Relaxed structures: CrPt3

In CrPt3, every Cr atom was replaced by Mo or Hf. Each began in the structure of CrPt3, and the atoms and the lattice relaxed within its symmetry.

CrPt3 (Pm-3m), spin-polarized, relaxed in r2SCAN (our DFT code):
{"group": "Pm-3m", "cell": {"a": 3.896}, "sites": [["Cr", "1a", 0, 0, 0], ["Pt", "3c", 0, 0.5, 0.5]]}

CrPt3 (Pm-3m), spin-polarized, relaxed in rev-vdW-DF2 (VASP):
{"group": "Pm-3m", "cell": {"a": 3.89}, "sites": [["Cr", "1a", 0, 0, 0], ["Pt", "3c", 0, 0.5, 0.5]]}

CrPt3 (Pm-3m), spin-polarized, relaxed in rSCAN (GPAW):
{"group": "Pm-3m", "cell": {"a": 3.901}, "sites": [["Cr", "1a", 0, 0, 0], ["Pt", "3c", 0, 0.5, 0.5]]}

CrPt3 (Pm-3m), spin-polarized, relaxed in HSE06 (our DFT code):
{"group": "Pm-3m", "cell": {"a": 3.897}, "sites": [["Cr", "1a", 0, 0, 0], ["Pt", "3c", 0, 0.5, 0.5]]}

CrPt3 (Pm-3m), spin-polarized, relaxed in HSE12s (our DFT code):
{"group": "Pm-3m", "cell": {"a": 3.9}, "sites": [["Cr", "1a", 0, 0, 0], ["Pt", "3c", 0, 0.5, 0.5]]}

CrPt3 (Pm-3m), spin-polarized, relaxed in vdW-DF-cx (SIESTA):
{"group": "Pm-3m", "cell": {"a": 3.869}, "sites": [["Cr", "1a", 0, 0, 0], ["Pt", "3c", 0, 0.5, 0.5]]}

MoPt3 (Pm-3m), spin-polarized, relaxed in r2SCAN (our DFT code):
{"group": "Pm-3m", "cell": {"a": 3.95}, "sites": [["Mo", "1a", 0, 0, 0], ["Pt", "3c", 0, 0.5, 0.5]]}

MoPt3 (Pm-3m), spin-polarized, relaxed in rev-vdW-DF2 (VASP):
{"group": "Pm-3m", "cell": {"a": 3.952}, "sites": [["Mo", "1a", 0, 0, 0], ["Pt", "3c", 0, 0.5, 0.5]]}

MoPt3 (Pm-3m), spin-polarized, relaxed in rSCAN (GPAW):
{"group": "Pm-3m", "cell": {"a": 3.953}, "sites": [["Mo", "1a", 0, 0, 0], ["Pt", "3c", 0, 0.5, 0.5]]}

MoPt3 (Pm-3m), spin-polarized, relaxed in HSE06 (our DFT code):
{"group": "Pm-3m", "cell": {"a": 3.94}, "sites": [["Mo", "1a", 0, 0, 0], ["Pt", "3c", 0, 0.5, 0.5]]}

MoPt3 (Pm-3m), spin-polarized, relaxed in HSE12s (our DFT code):
{"group": "Pm-3m", "cell": {"a": 3.937}, "sites": [["Mo", "1a", 0, 0, 0], ["Pt", "3c", 0, 0.5, 0.5]]}

HfPt3 (Pm-3m), relaxed in r2SCAN (our DFT code):
{"group": "Pm-3m", "cell": {"a": 4.007}, "sites": [["Hf", "1a", 0, 0, 0], ["Pt", "3c", 0, 0.5, 0.5]]}

HfPt3 (Pm-3m), relaxed in rev-vdW-DF2 (VASP):
{"group": "Pm-3m", "cell": {"a": 4.009}, "sites": [["Hf", "1a", 0, 0, 0], ["Pt", "3c", 0, 0.5, 0.5]]}

HfPt3 (Pm-3m), relaxed in rSCAN (GPAW):
{"group": "Pm-3m", "cell": {"a": 4.009}, "sites": [["Hf", "1a", 0, 0, 0], ["Pt", "3c", 0, 0.5, 0.5]]}

HfPt3 (Pm-3m), relaxed in HSE06 (our DFT code):
{"group": "Pm-3m", "cell": {"a": 4.001}, "sites": [["Hf", "1a", 0, 0, 0], ["Pt", "3c", 0, 0.5, 0.5]]}

HfPt3 (Pm-3m), relaxed in HSE12s (our DFT code):
{"group": "Pm-3m", "cell": {"a": 3.996}, "sites": [["Hf", "1a", 0, 0, 0], ["Pt", "3c", 0, 0.5, 0.5]]}

HfPt3 (Pm-3m), relaxed in vdW-DF-cx (SIESTA):
{"group": "Pm-3m", "cell": {"a": 3.997}, "sites": [["Hf", "1a", 0, 0, 0], ["Pt", "3c", 0, 0.5, 0.5]]}

HfPt3 (Pm-3m), held on the lattice of CrPt3, relaxed in r2SCAN (our DFT code):
{"group": "Pm-3m", "cell": {"a": 3.896}, "sites": [["Hf", "1a", 0, 0, 0], ["Pt", "3c", 0, 0.5, 0.5]]}

HfPt3 (Pm-3m), held on the lattice of CrPt3, relaxed in PBEsol (our DFT code):
{"group": "Pm-3m", "cell": {"a": 3.861}, "sites": [["Hf", "1a", 0, 0, 0], ["Pt", "3c", 0, 0.5, 0.5]]}

HfPt3 (Pm-3m), held on the lattice of CrPt3, relaxed in rev-vdW-DF2 (VASP):
{"group": "Pm-3m", "cell": {"a": 3.89}, "sites": [["Hf", "1a", 0, 0, 0], ["Pt", "3c", 0, 0.5, 0.5]]}

HfPt3 (Pm-3m), held on the lattice of CrPt3, relaxed in rSCAN (GPAW):
{"group": "Pm-3m", "cell": {"a": 3.901}, "sites": [["Hf", "1a", 0, 0, 0], ["Pt", "3c", 0, 0.5, 0.5]]}

HfPt3 (Pm-3m), held on the lattice of CrPt3, relaxed in HSE06 (our DFT code):
{"group": "Pm-3m", "cell": {"a": 3.897}, "sites": [["Hf", "1a", 0, 0, 0], ["Pt", "3c", 0, 0.5, 0.5]]}

HfPt3 (Pm-3m), held on the lattice of CrPt3, relaxed in HSE12s (our DFT code):
{"group": "Pm-3m", "cell": {"a": 3.9}, "sites": [["Hf", "1a", 0, 0, 0], ["Pt", "3c", 0, 0.5, 0.5]]}
